Relaxed structures: SrAlGe

One point defect at a time was put into SrAlGe: Al-on-Ge antisite; Sr vacancy. The perfect cell has 24 atoms. Its lattice was held, and the atoms relaxed.

SrAlGe (P-6m2), relaxed in r2SCAN:
{"group": "P-6m2", "cell": {"a": 4.297, "c": 4.779}, "sites": [["Al", "1d", "1/3", "2/3", 0.5], ["Ge", "1b", 0, 0, 0.5], ["Sr", "1e", "2/3", "1/3", 0]]}

A neutral Al-on-Ge antisite in SrAlGe (P-6m2), 24-atom cell, relaxed in r2SCAN:
{"group": "P-6m2", "cell": {"a": 8.594, "c": 9.559}, "sites": [["Al", "1a", 0, 0, 0], ["Al", "1e", "2/3", "1/3", 0], ["Al", "1f", "2/3", "1/3", 0.5], ["Al", "3j", 0.167, 0.3339, 0], ["Al", "3k", 0.1667, 0.3334, 0.5], ["Ge", "1b", 0, 0, 0.5], ["Ge", "3j", 0.0018, 0.5009, 0], ["Ge", "3k", 0.0008, 0.5004, 0.5], ["Sr", "2h", "1/3", "2/3", 0.2479], ["Sr", "6n", 0.336, 0.168, 0.2493]]}

A neutral Al-on-Ge antisite in SrAlGe (P-6m2), 24-atom cell, relaxed in PBEsol:
{"group": "P-6m2", "cell": {"a": 8.574, "c": 9.312}, "sites": [["Al", "1a", 0, 0, 0], ["Al", "1e", "2/3", "1/3", 0], ["Al", "1f", "2/3", "1/3", 0.5], ["Al", "3j", 0.167, 0.334, 0], ["Al", "3k", 0.1667, 0.3334, 0.5], ["Ge", "1b", 0, 0, 0.5], ["Ge", "3j", 0.0015, 0.5008, 0], ["Ge", "3k", 0.0007, 0.5003, 0.5], ["Sr", "2h", "1/3", "2/3", 0.2482], ["Sr", "6n", 0.336, 0.168, 0.2495]]}

A neutral Sr vacancy in SrAlGe (P-6m2), 24-atom cell, relaxed in r2SCAN:
{"group": "P-6m2", "cell": {"a": 8.594, "c": 9.559}, "sites": [["Al", "2h", "1/3", "2/3", 0.2539], ["Al", "6n", 0.3219, 0.161, 0.1975], ["Ge", "2i", "2/3", "1/3", 0.2537], ["Ge", "6n", 0.1662, 0.3325, 0.2655], ["Sr", "1b", 0, 0, 0.5], ["Sr", "3j", 0.0167, 0.5084, 0], ["Sr", "3k", 0.5033, 0.0066, 0.5]]}

A neutral Sr vacancy in SrAlGe (P-6m2), 24-atom cell, relaxed in PBEsol:
{"group": "P-6m2", "cell": {"a": 8.574, "c": 9.312}, "sites": [["Al", "2h", "1/3", "2/3", 0.2573], ["Al", "6n", 0.3191, 0.1595, 0.185], ["Ge", "2i", "2/3", "1/3", 0.2472], ["Ge", "6n", 0.1657, 0.3315, 0.2655], ["Sr", "1b", 0, 0, 0.5], ["Sr", "3j", 0.0212, 0.5106, 0], ["Sr", "3k", 0.5054, 0.0108, 0.5]]}
